Relaxed structures: LaPdGa2Si

Films of LaPdGa2Si with (100) faces were cut to different thicknesses. Each has the bulk's composition, and bare surfaces. Indices refer to the conventional cell of the ordered crystal (Imm2). On the tetragonal axes of the simpler crystal in which Ga and Pd aren't told apart, (100) is of the type {100}. The in-plane lattice was held at the bulk's, and all atoms relaxed.

The (100) surface of LaPdGa2Si (Imm2), 4.2 Å film, relaxed in r2SCAN:
10
Lattice="4.2401 0 0 0 10.5976 0 0 0 15.09" pbc="T T F"
Ga 0 2.69 6.389
Si 2.12 9.28 6.41
Ga 2.12 1.245 6.45
La 2.12 5.223 6.663
Pd 0 8.179 6.671
Pd 2.12 2.88 8.419
La 0 10.522 8.427
Ga 0 6.544 8.64
Si 0 3.981 8.68
Ga 2.12 7.988 8.701

The (100) surface of LaPdGa2Si (Imm2), 4.2 Å film, relaxed in PBEsol:
10
Lattice="4.1857 0 0 0 10.5609 0 0 0 15.09" pbc="T T F"
Ga 0 2.736 6.308
Ga 2.093 1.201 6.351
Si 2.093 9.191 6.462
La 2.093 5.307 6.689
Pd 0 8.09 6.78
Pd 2.093 2.81 8.31
La 0 0.027 8.401
Si 0 3.91 8.628
Ga 0 6.481 8.738
Ga 2.093 8.016 8.782

The (100) surface of LaPdGa2Si (Imm2), 4.2 Å film, relaxed in r2SCAN+SOC:
10
Lattice="4.2399 0 0 0 10.5955 0 0 0 15.09" pbc="T T F"
Ga 2.12 1.244 6.448
Ga 0 2.691 6.387
Si 2.12 9.276 6.411
La 2.12 5.225 6.664
Pd 0 8.176 6.673
Pd 2.12 2.878 8.417
La 0 10.523 8.426
Ga 0 6.542 8.642
Si 0 3.978 8.679
Ga 2.12 7.988 8.703

The (100) surface of LaPdGa2Si (Imm2), 6.3 Å film, relaxed in r2SCAN:
15
Lattice="4.2401 0 0 0 10.5976 0 0 0 17.18" pbc="T T F"
Ga 0 2.764 6.234
Si 2.12 9.234 6.346
Ga 2.12 1.292 6.52
La 2.12 5.26 6.491
Pd 0 8.127 6.656
La 0 0.02 8.59
Pd 2.12 2.811 8.59
Si 0 3.952 8.59
Ga 0 6.45 8.59
Ga 2.12 7.966 8.59
Pd 0 8.127 10.524
Ga 2.12 1.292 10.66
La 2.12 5.26 10.689
Si 2.12 9.234 10.834
Ga 0 2.764 10.946

The (100) surface of LaPdGa2Si (Imm2), 6.3 Å film, relaxed in PBEsol:
15
Lattice="4.1857 0 0 0 10.5609 0 0 0 17.18" pbc="T T F"
Ga 0 2.786 6.265
Si 2.093 9.2 6.345
Ga 2.093 1.269 6.546
La 2.093 5.266 6.519
Pd 0 8.079 6.663
Pd 2.093 2.787 8.59
Si 0 3.954 8.59
Ga 0 6.423 8.59
Ga 2.093 7.94 8.59
La 0 10.55 8.59
Pd 0 8.079 10.517
Ga 2.093 1.269 10.634
La 2.093 5.266 10.661
Si 2.093 9.2 10.835
Ga 0 2.786 10.915

The (100) surface of LaPdGa2Si (Imm2), 6.3 Å film, relaxed in r2SCAN+SOC:
15
Lattice="4.2399 0 0 0 10.5955 0 0 0 17.18" pbc="T T F"
Ga 0 2.763 6.235
Si 2.12 9.232 6.346
Ga 2.12 1.292 6.52
La 2.12 5.26 6.491
Pd 0 8.125 6.656
La 0 0.02 8.59
Pd 2.12 2.81 8.59
Si 0 3.951 8.59
Ga 0 6.449 8.59
Ga 2.12 7.965 8.59
Pd 0 8.125 10.524
Ga 2.12 1.292 10.66
La 2.12 5.26 10.689
Si 2.12 9.232 10.834
Ga 0 2.763 10.945

The (100) surface of LaPdGa2Si (Imm2), 8.4 Å film, relaxed in r2SCAN:
20
Lattice="4.2401 0 0 0 10.5976 0 0 0 19.27" pbc="T T F"
Ga 0 2.753 6.27
Si 2.12 9.33 6.274
Ga 2.12 1.302 6.48
La 2.12 5.176 6.492
Pd 0 8.168 6.66
Ga 2.12 7.97 8.432
La 0 0.037 8.538
Pd 2.12 2.759 8.625
Si 0 3.971 8.577
Ga 0 6.469 8.571
Pd 0 8.058 10.645
Ga 2.12 1.17 10.699
La 2.12 5.336 10.732
Si 2.12 9.269 10.693
Ga 0 2.671 10.838
Pd 2.12 2.869 12.61
Ga 0 6.601 12.79
La 0 10.475 12.778
Si 0 4.031 12.996
Ga 2.12 8.052 13

The (100) surface of LaPdGa2Si (Imm2), 8.4 Å film, relaxed in PBEsol:
20
Lattice="4.1857 0 0 0 10.5609 0 0 0 19.27" pbc="T T F"
Ga 0 2.803 6.317
Si 2.093 9.199 6.278
Ga 2.093 1.212 6.488
La 2.093 5.319 6.533
Pd 0 8.054 6.687
Pd 2.093 2.76 8.511
Ga 2.093 7.962 8.512
La 0 10.54 8.537
Si 0 4.005 8.58
Ga 0 6.477 8.681
Ga 2.093 1.196 10.589
La 2.093 5.259 10.733
Si 2.093 9.286 10.69
Ga 0 2.682 10.758
Pd 0 8.04 10.759
Pd 2.093 2.774 12.583
La 0 0.038 12.737
Ga 0 6.492 12.782
Si 0 3.918 12.992
Ga 2.093 8.083 12.953

The (100) surface of LaPdGa2Si (Imm2), 8.4 Å film, relaxed in r2SCAN+SOC:
20
Lattice="4.2399 0 0 0 10.5955 0 0 0 19.27" pbc="T T F"
Ga 0 2.754 6.27
Si 2.12 9.326 6.273
Ga 2.12 1.301 6.479
La 2.12 5.178 6.492
Pd 0 8.165 6.66
Ga 2.12 7.968 8.433
La 0 0.037 8.538
Pd 2.12 2.759 8.622
Si 0 3.97 8.578
Ga 0 6.468 8.573
Pd 0 8.056 10.648
Ga 2.12 1.171 10.697
La 2.12 5.334 10.732
Si 2.12 9.268 10.692
Ga 0 2.671 10.837
Pd 2.12 2.867 12.61
Ga 0 6.599 12.791
La 0 10.476 12.778
Si 0 4.028 12.997
Ga 2.12 8.052 13
